Relaxed structures: Ta2O5

In Ta2O5, one Ta atom in 8 was replaced by Mn or Te. All runs used one cell of 28 atoms, in which the atoms and the lattice relaxed.

Mn substituting for Ta in Ta2O5 (C2/c), 1 in 8, spin-polarized, relaxed in r2SCAN:
28
Lattice="6.3511 -2.3932 0.0507 -1.3004 4.8153 5.3015 -1.3407 -4.8622 5.3343" pbc="T T T"
O 5.999 -2.887 1.325
Ta 1.423 -1.22 1.397
O 3.246 -2.045 2.037
O 0.742 -2.67 2.558
O 4.257 0.295 2.853
O 1.697 -0.239 3.394
Ta 3.744 -1.267 3.922
O -0.87 0.528 3.961
Mn 0.888 1.221 4.042
Ta 0.752 -3.623 4.124
O 2.586 2.036 4.606
O 2.606 -2.779 4.669
O 0.171 2.6 5.178
O 0.044 -2.193 5.254
O 3.579 -5.15 5.522
O 3.616 -0.307 5.511
O 1.083 -4.508 6.042
O 1.088 0.348 5.976
Ta 2.957 1.194 6.545
Ta 2.926 -3.642 6.594
O 4.683 -2.913 6.721
Ta 0.143 -1.102 6.738
O 1.886 -2.095 7.317
O -0.611 -2.748 7.987
O 2.907 0.245 8.134
O 0.423 -0.39 8.68
Ta 2.281 -1.282 9.24
O 4.046 -1.963 9.336

Mn substituting for Ta in Ta2O5 (C2/c), 1 in 8, spin-polarized, relaxed in PBEsol:
28
Lattice="6.3513 -2.3955 0.0665 -1.2888 4.8159 5.2988 -1.323 -4.8554 5.3263" pbc="T T T"
O 5.999 -2.896 1.327
Ta 1.42 -1.225 1.401
O 3.247 -2.044 2.042
O 0.752 -2.649 2.581
O 4.25 0.285 2.849
O 1.698 -0.218 3.402
Ta 3.762 -1.276 3.918
O -0.848 0.539 3.947
Mn 0.903 1.225 4.042
Ta 0.764 -3.627 4.139
O 2.591 2.038 4.606
O 2.619 -2.777 4.67
O 0.187 2.574 5.191
O 0.06 -2.2 5.27
O 3.598 -5.136 5.515
O 3.626 -0.298 5.497
O 1.103 -4.508 6.045
O 1.105 0.341 5.986
Ta 2.957 1.195 6.536
Ta 2.944 -3.628 6.586
O 4.7 -2.902 6.729
Ta 0.153 -1.111 6.76
O 1.913 -2.088 7.316
O -0.565 -2.716 8.001
O 2.931 0.241 8.127
O 0.455 -0.38 8.689
Ta 2.309 -1.278 9.234
O -2.277 0.429 9.277

Te substituting for Ta in Ta2O5 (C2/c), 1 in 8, relaxed in r2SCAN:
28
Lattice="6.4328 -2.4532 0.041 -1.3445 4.8871 5.3816 -1.3269 -4.8797 5.3792" pbc="T T T"
O -0.311 -0.523 1.348
Ta 1.471 -1.201 1.448
O 3.316 -2.108 2.006
O 0.806 -2.74 2.545
O 4.306 0.269 2.844
O 1.802 -0.411 3.316
Ta 3.645 -1.231 3.956
Ta 0.801 -3.666 4.131
O 5.404 -1.971 4.051
Te 0.768 1.232 4.192
O 2.644 -2.787 4.713
O 2.66 2.13 4.766
O 0.046 2.745 5.202
O 0.155 -2.167 5.268
O 3.666 -5.131 5.541
O 3.597 -0.257 5.517
O 1.15 -4.553 6.071
O 1.104 0.34 6.166
Ta 2.991 -3.632 6.662
O -1.667 -0.5 6.732
Ta 3 1.241 6.677
Ta 0.098 -1.254 6.875
O 1.96 -2.109 7.434
O -0.635 -2.748 7.901
O 2.988 0.271 8.24
O 0.46 -0.359 8.792
Ta 2.333 -1.208 9.361
O -2.329 0.539 9.426

Te substituting for Ta in Ta2O5 (C2/c), 1 in 8, relaxed in PBEsol:
28
Lattice="6.4323 -2.4541 0.0479 -1.3386 4.8887 5.3767 -1.3209 -4.8812 5.3743" pbc="T T T"
O -0.309 -0.522 1.351
Ta 1.476 -1.2 1.455
O 3.314 -2.105 2.008
O 0.815 -2.733 2.556
O 4.309 0.259 2.833
O 1.807 -0.411 3.322
Ta 3.651 -1.235 3.948
Ta 0.808 -3.669 4.141
O 5.401 -1.985 4.059
Te 0.779 1.222 4.2
O 2.647 -2.788 4.711
O 2.662 2.131 4.767
O 0.045 2.748 5.209
O 0.167 -2.173 5.274
O 3.667 -5.124 5.527
O 3.599 -0.243 5.505
O 1.161 -4.552 6.071
O 1.113 0.343 6.167
Ta 2.997 -3.629 6.65
O -1.66 -0.5 6.726
Ta 3.008 1.247 6.668
Ta 0.104 -1.254 6.884
O 1.967 -2.11 7.432
O -0.629 -2.747 7.893
O 2.992 0.263 8.226
O 0.471 -0.361 8.787
Ta 2.341 -1.213 9.347
O -2.319 0.542 9.419
